Relaxed structures: Sr2GeMnO6

In Sr2GeMnO6, every Mn atom was replaced by Ti, V, Cr or Re. Each began in the structure of Sr2GeMnO6, and the atoms and the lattice relaxed within its symmetry.

Sr2GeTiO6 (P-3m1), held on the lattice of Sr2GeMnO6, relaxed in PBEsol:
{"group": "P-3m1", "cell": {"a": 5.437, "c": 4.829}, "sites": [["Ge", "1b", 0, 0, 0.5], ["O", "6i", 0.1594, 0.3188, 0.2595], ["Sr", "2d", "1/3", "2/3", 0.709], ["Ti", "1a", 0, 0, 0]]}
